Hexagonal Sc5Te3 from first principles

The starting structure is a calculated one from the Alexandria database (agm003218497).

r2SCAN: meta-GGA DFT (our DFT code), gave the structure
PBEsol: plane-wave DFT (our DFT code), relaxed for itself
PET-OMAD-S: machine-learned potential, relaxed for itself
HSE06: hybrid DFT (our DFT code), relaxed for itself

Computing times, on virtual CPUs of a shared AMD EPYC server
Method | k-points | One run
r2SCAN (our DFT code) | 4×4×5 | 52 s on 1 CPU
r2SCAN (VASP) | 4×4×5 | not given
PBEsol (our DFT code) | 4×4×5 | 26 s on 1 CPU
r2SCAN+rVV10 (our DFT code) | 4×4×5 | 34 s on 1 CPU
HSE06 (our DFT code) | 4×4×5 | 47 s on 8 CPUs
PET-OMAD-S | n/a | under 1 s on 1 CPU
One run is the wall time to compute the 16-atom cell from scratch, at fixed geometry with those k-points, plus any analysis of its bands, orbitals and charges, which differs between methods.

HSE06 tends to make a metal's bands too wide and its moments too large, so a GGA is often nearer to measurement. The density of states is a broadened average over interpolated bands, and can be 20% or more from the value at the Fermi level itself.

The crystal is hexagonal (P63/mcm). Its primitive cell in extended XYZ format, in Å:
16
Lattice="8.5256 0 0 -4.2628 7.3834 0 0 0 5.7797" pbc="T T T"
Sc 0 4.922 0
Sc 4.263 2.461 0
Sc 4.263 2.461 2.89
Sc 0 4.922 2.89
Sc 2.196 0 1.445
Sc 6.33 0 4.335
Sc 1.098 1.901 4.335
Sc 3.165 5.482 1.445
Sc -1.098 1.901 1.445
Sc -3.165 5.482 4.335
Te 5.278 0 1.445
Te 3.247 0 4.335
Te 2.639 4.571 4.335
Te 1.624 2.812 1.445
Te -2.639 4.571 1.445
Te -1.624 2.812 4.335

At 0 K, PBEsol finds no imaginary vibration at the zone centre.

Property | r2SCAN | PBEsol | PET-OMAD-S | HSE06
Formation energy (eV/atom) | −0.941 | −0.923 | −0.938 | −0.924
Bulk modulus (GPa) | n/a | 77 | 74 | 76
Density of states within 0.4 eV of E_F (states/eV per atom) | 0.81 | 0.85 | n/a | 0.61
Shear modulus (GPa) | n/a | 32 | 27 | 34